Relaxed structures: TiCoAl

Films of TiCoAl were cut with (001), (010), (100) or (110) faces. Each has the bulk's composition, and bare surfaces. Indices refer to the conventional cell of the ordered crystal (Cmcm). On the tetragonal axes of the simpler crystal in which Al and Ti aren't told apart, (001) is of the type {110}, (010) is of the type {001}, (100) is of the type {110} and (110) is of the type {112}. The in-plane lattice was held at the bulk's, and all atoms relaxed.

The (010) surface of TiCoAl (Cmcm), 10.4 Å film, relaxed in r2SCAN:
12
Lattice="4.01 0 0 0 3.8805 0 0 0 21.2821" pbc="T T F"
Ti 1.003 0 6.538
Al 3.008 1.94 6.521
Co 3.008 0 7.967
Co 1.003 1.94 8.061
Al 1.003 0 9.59
Ti 3.008 1.94 9.646
Ti 1.003 1.94 11.636
Al 3.008 0 11.692
Co 3.008 1.94 13.222
Co 1.003 0 13.315
Ti 3.008 0 14.744
Al 1.003 1.94 14.761

The (010) surface of TiCoAl (Cmcm), 10.4 Å film, relaxed in PBEsol:
12
Lattice="3.9897 0 0 0 3.8603 0 0 0 21.2821" pbc="T T F"
Al 2.992 1.93 6.513
Ti 0.997 0 6.558
Co 2.992 0 7.978
Co 0.997 1.93 8.063
Al 0.997 0 9.59
Ti 2.992 1.93 9.648
Ti 0.997 1.93 11.634
Al 2.992 0 11.692
Co 2.992 1.93 13.22
Co 0.997 0 13.304
Ti 2.992 0 14.724
Al 0.997 1.93 14.769

The (100) surface of TiCoAl (Cmcm), 7.7 Å film, relaxed in r2SCAN:
24
Lattice="10.379 0 0 0 4.01 0 0 0 18.7905" pbc="T T F"
Al 0.834 1.003 6.379
Ti 3.569 1.003 6.418
Ti 6.81 3.008 6.418
Al 9.545 3.008 6.379
Co 8.254 1.003 6.672
Co 2.125 3.008 6.672
Al 6.283 1.003 8.164
Al 4.096 3.008 8.164
Co 2.38 1.003 8.41
Co 7.999 3.008 8.41
Ti 9.365 1.003 8.71
Ti 1.014 3.008 8.71
Ti 4.175 1.003 10.08
Ti 6.204 3.008 10.08
Co 7.569 1.003 10.381
Co 2.81 3.008 10.381
Al 1.094 1.003 10.627
Al 9.285 3.008 10.627
Co 3.065 1.003 12.119
Co 7.314 3.008 12.119
Al 6.024 1.003 12.412
Ti 8.758 1.003 12.372
Ti 1.621 3.008 12.372
Al 4.355 3.008 12.412

The (100) surface of TiCoAl (Cmcm), 7.7 Å film, relaxed in PBEsol:
24
Lattice="10.3659 0 0 0 3.9897 0 0 0 18.7905" pbc="T T F"
Al 0.854 0.997 6.384
Ti 3.594 0.997 6.439
Ti 6.772 2.992 6.439
Al 9.512 2.992 6.384
Co 8.212 0.997 6.677
Co 2.154 2.992 6.677
Al 6.266 0.997 8.187
Al 4.1 2.992 8.187
Co 2.395 0.997 8.412
Co 7.971 2.992 8.412
Ti 9.356 0.997 8.69
Ti 1.01 2.992 8.69
Ti 4.173 0.997 10.1
Ti 6.193 2.992 10.1
Co 7.577 0.997 10.378
Co 2.788 2.992 10.378
Al 1.083 0.997 10.603
Al 9.283 2.992 10.603
Co 3.029 0.997 12.113
Co 7.337 2.992 12.113
Al 6.037 0.997 12.406
Ti 8.777 0.997 12.352
Ti 1.589 2.992 12.352
Al 4.329 2.992 12.406

The (110) surface of TiCoAl (Cmcm), 10.9 Å film, relaxed in r2SCAN:
18
Lattice="4.01 0 0 0 5.5404 0 0 0 23.1188" pbc="T T F"
Ti 1.003 1.291 6.568
Co 3.008 2.409 7.175
Al 1.003 3.921 7.417
Al 3.008 0.28 8.246
Co 1.003 1.846 8.833
Ti 3.008 3.231 9.391
Ti 1.003 5.192 10.091
Co 3.008 1.022 10.628
Al 1.003 2.535 11.197
Al 3.008 4.497 11.922
Co 1.003 0.47 12.491
Ti 3.008 1.84 13.028
Ti 1.003 3.801 13.727
Co 3.008 5.186 14.285
Al 1.003 1.212 14.873
Al 3.008 3.111 15.702
Co 1.003 4.623 15.944
Ti 3.008 0.201 16.551

The (110) surface of TiCoAl (Cmcm), 10.9 Å film, relaxed in PBEsol:
18
Lattice="3.9897 0 0 0 5.5307 0 0 0 23.1188" pbc="T T F"
Ti 0.997 1.272 6.597
Co 2.992 2.388 7.194
Al 0.997 3.905 7.429
Al 2.992 0.269 8.273
Co 0.997 1.83 8.843
Ti 2.992 3.226 9.395
Ti 0.997 5.174 10.097
Co 2.992 1.025 10.638
Al 0.997 2.529 11.197
Al 2.992 4.491 11.922
Co 0.997 0.464 12.481
Ti 2.992 1.845 13.022
Ti 0.997 3.794 13.724
Co 2.992 5.19 14.276
Al 0.997 1.22 14.846
Al 2.992 3.115 15.69
Co 0.997 4.632 15.925
Ti 2.992 0.217 16.522
